Crystal record: MnTe2 (R-3m)

MnTe2 was built from MnS2 (R-3m) by replacing S by Te.

How was it computed?
The geometry is from rev-vdW-DF2 (VASP, 500 eV cutoff) under symmetry constraints. Single-point runs followed with the hybrid HSE06 (VASP), r2SCAN+rVV10 (VASP) and TM (VASP).

Computing times, on virtual CPUs of a shared Intel Xeon server
Method | k-points | One run
rev-vdW-DF2 (VASP) | 10×10×10 | not given
r2SCAN+rVV10 (VASP) | 10×10×10 | not given
TM (VASP) | 10×10×10 | not given
HSE06 (VASP) | 6×6×6 | not given
PBEsol+DMFT (w2dynamics) | 10×10×10 | 9.6 min on 8 CPUs
One run is the wall time to compute the 6-atom cell from scratch, at fixed geometry with those k-points, plus any analysis of its bands, orbitals and charges, which differs between methods. DMFT's k-points and times are for primitive cells, which can have fewer atoms, and one run covers its bands and all the iterations of its loop.

The formation energy's elemental references include antiferromagnetic fcc Mn. TM is Tao and Mo's meta-GGA, which comes from an expansion of the density matrix. The density of states is a broadened average over interpolated bands, and can be 20% or more from the value at the Fermi level itself. The spins were started parallel, and another order may lie lower.

Where are the atoms?
The crystal is trigonal (R-3m). Its primitive cell in fractional coordinates:
a, b, c = 3.766, 3.766, 12.546 Å; α, β, γ = 98.63°, 98.63°, 60°
Te 0.2095 0.2095 0.6286
Te 0.7905 0.7905 0.3714
Te 0.3739 0.3739 0.1217
Te 0.6261 0.6261 0.8783
Mn 0.0819 0.0819 0.2457
Mn 0.9181 0.9181 0.7543

What does the calculation predict?
Property | Method and value
Formation energy (eV/atom) | rev-vdW-DF2 gives −0.185
Spin moment per atom (μB) | rev-vdW-DF2 gives 0.93, HSE06 gives 1.05, r2SCAN+rVV10 gives 1.04, TM gives 1.01
Volume per atom (Å³) | rev-vdW-DF2 gives 25.29
Density of states at E_F (states/eV per atom) | rev-vdW-DF2 gives 0.73, r2SCAN+rVV10 gives 0.40, TM gives 0.54

It has no band gap in rev-vdW-DF2, and the states at the Fermi level are mainly Mn d and Te p. Dynamical mean-field theory (PBEsol+DMFT in w2dynamics; U = 6 eV and J = 0.76 eV on Mn d; a static U of 2 eV on Te p) describes the paramagnet at 600 K. Such results depend on U and J, and some true Mott insulators stay metals. The paramagnet is a metal whose carriers scatter strongly off the large moments of Mn, so no mass enhancement is given. It has unscreened d moments of up to 3.1 μB.

What has been measured?
A sample of this composition has been made, with a cell that fits Pa-3 (Tokuda et al., 2019).